Tetragonal Zr2PdNiZn2In2 from first principles

Zr2PdNiZn2In2 was derived from Zr2PdNiCu2In2 (P-4m2) by replacing Cu by Zn.

Method
Structure relaxed by r2SCAN in a DFT program. Relaxed separately: the hybrid HSE06, PBEsol and the machine-learned potential SevenNet-l3i5.

Computing times, on virtual CPUs of a shared AMD EPYC server
Method | k-points | One run
r2SCAN | 8×8×6 | 84 s on 1 CPU
PBEsol | 8×8×6 | 57 s on 1 CPU
r2SCAN+rVV10 | 8×8×6 | 90 s on 2 CPUs
HSEsol | 7×7×5 | 49 s on 6 CPUs
HSE06 | 7×7×5 | 58 s on 6 CPUs
SevenNet-l3i5 | n/a | under 1 s on 1 CPU
PBEsol+DMFT (w2dynamics) | 8×8×6 | not given
One run is the wall time to compute the 8-atom cell from scratch, at fixed geometry with those k-points, plus any analysis of its bands, orbitals and charges, which differs between methods. DMFT's k-points and times are for primitive cells, which can have fewer atoms, and one run covers its bands and all the iterations of its loop.

The properties listed below are for a state with no moment on Ni. HSE06 tends to make a metal's bands too wide and its moments too large, so a GGA is often nearer to measurement. The density of states is a broadened average over interpolated bands, and can be 20% or more from the value at the Fermi level itself.

Structure
The crystal is tetragonal (P-4m2). Its primitive cell in extended XYZ format, in Å:
8
Lattice="4.5758 0 0 0 4.5758 0 0 0 6.533" pbc="T T T"
Ni 0 0 0
Zn 2.288 2.288 0
Zn 0 0 3.266
Zr 0 2.288 1.565
Zr 2.288 0 4.968
Pd 2.288 2.288 3.266
In 0 2.288 4.93
In 2.288 0 1.603

Stability
At 0 K, r2SCAN finds no imaginary vibration at the zone centre, though SevenNet-l3i5 finds it unstable, with imaginary vibration at the zone centre (down to 32i cm⁻¹).

Properties
Formation energy (eV/atom): r2SCAN gives −0.424, HSE06 gives −0.463, PBEsol gives −0.413, SevenNet-l3i5 gives −0.403
Volume per atom (Å³): r2SCAN gives 17.10, HSE06 gives 17.18, PBEsol gives 16.74, SevenNet-l3i5 gives 17.40
Bulk modulus (GPa): PBEsol gives 132
Density of states at E_F (states/eV per atom): r2SCAN gives 0.36, HSE06 gives 0.29, PBEsol gives 0.38
Shear modulus (GPa): PBEsol gives 46
Debye temperature from elasticity (K): PBEsol gives 299
Highest phonon at Γ (cm⁻¹): r2SCAN gives 224, HSE06 gives 225, PBEsol gives 225, SevenNet-l3i5 gives 190

It has no band gap in r2SCAN. It has none in HSEsol or HSE06 either. Dynamical mean-field theory (PBEsol+DMFT in w2dynamics; U = 8.5 eV and J = 0.93 eV on Ni d; U = 5.1 eV and J = 0.7 eV on Pd d) describes the paramagnet at 600 K. Such results depend on U and J. The paramagnet is a Fermi liquid. It has a mass enhancement of 1.1 and no large unscreened d moment.